Monoclinic SrLa2HfO6 from first principles

The starting structure is that of LaLuO3 (Pnma), with Lu replaced by equal parts of Sr and Hf in one ordered arrangement.

The geometry is from LDA (VASP, 520 eV cutoff) under symmetry constraints. Single-point runs followed with r2SCAN (Quantum ESPRESSO). Values from the machine-learned potential MACE-MPA-0 follow a separate relaxation.

Computing times, on virtual CPUs of a shared server
Method | k-points | One run
LDA (VASP) | 4×4×3 | not given
r2SCAN (Quantum ESPRESSO) | 4×4×3 | 42 min on 16 CPUs
MACE-MPA-0 | n/a | 1.2 s on 1 CPU
One run is the wall time to compute the 20-atom cell from scratch, at fixed geometry with those k-points, plus any analysis of its bands, orbitals and charges, which differs between methods.

In LDA, the valence edge lies off the points of symmetry and was only roughly located, which at times puts the hole mass 10% or more off.

Band gap (eV): LDA gives 4.40, r2SCAN gives 5.26
Formation energy (eV/atom): LDA gives −3.744, MACE-MPA-0 gives −3.522
Volume per atom (Å³): LDA gives 14.65, MACE-MPA-0 gives 15.59
Bulk modulus (GPa): MACE-MPA-0 gives 106
Harmonic-mean hole mass (m_e): LDA gives 2.02

In LDA the gap is indirect; the valence edge is mainly O p; the conduction edge is mainly La f and Hf d.

At 0 K, MACE-MPA-0 finds it unstable, with imaginary vibration in a supercell of 80 atoms (down to 48i cm⁻¹).

{"space_group": "P21/c (No. 14)", "abc_angstrom": [5.761, 6.08, 10.112], "angles": [90, 124.18, 90], "sites": [["O", "4e", 0.7552, 0.2796, 0.0874], ["O", "4e", 0.1507, 0.3313, 0.4465], ["O", "4e", 0.4088, 0.4249, 0.2747], ["Sr", "2c", 0, 0, 0.5], ["La", "4e", 0.2242, 0.0525, 0.2402], ["Hf", "2b", 0.5, 0, 0]]}

Sr has 6 O at 2.37 to 2.47 Å; La has 7 O at 2.34 to 2.90 Å; Hf has 6 O at 2.04 to 2.09 Å.